Relaxed structures: LiAlSe2

In LiAlSe2, every Al atom was replaced by Ga or In. Each began in the structure of LiAlSe2, and the atoms and the lattice relaxed within its symmetry.

LiGaSe2 (I-42d), relaxed in HSE06 (VASP):
{"group": "I-42d", "cell": {"a": 5.866, "c": 10.87}, "sites": [["Ga", "4b", 0, 0, 0.5], ["Li", "4a", 0, 0, 0], ["Se", "8d", 0.2314, 0.75, 0.625]]}

LiInSe2 (I-42d), relaxed in HSE06 (VASP):
{"group": "I-42d", "cell": {"a": 5.99, "c": 11.724}, "sites": [["In", "4b", 0, 0, 0.5], ["Li", "4a", 0, 0, 0], ["Se", "8d", 0.2446, 0.75, 0.125]]}

LiGaSe2 (I-42d), held on the lattice of LiAlSe2, relaxed in HSE06 (VASP):
{"group": "I-42d", "cell": {"a": 5.863, "c": 10.766}, "sites": [["Ga", "4b", 0, 0, 0.5], ["Li", "4a", 0, 0, 0], ["Se", "8d", 0.2322, 0.75, 0.625]]}

LiGaSe2 (I-42d), held on the lattice of LiAlSe2, relaxed in PBEsol (VASP):
{"group": "I-42d", "cell": {"a": 5.855, "c": 10.704}, "sites": [["Ga", "4b", 0, 0, 0.5], ["Li", "4a", 0, 0, 0], ["Se", "8d", 0.2339, 0.75, 0.625]]}

LiGaSe2 (I-42d), held on the lattice of LiAlSe2, relaxed in r2SCAN (VASP):
{"group": "I-42d", "cell": {"a": 5.871, "c": 10.737}, "sites": [["Ga", "4b", 0, 0, 0.5], ["Li", "4a", 0, 0, 0], ["Se", "8d", 0.232, 0.75, 0.625]]}
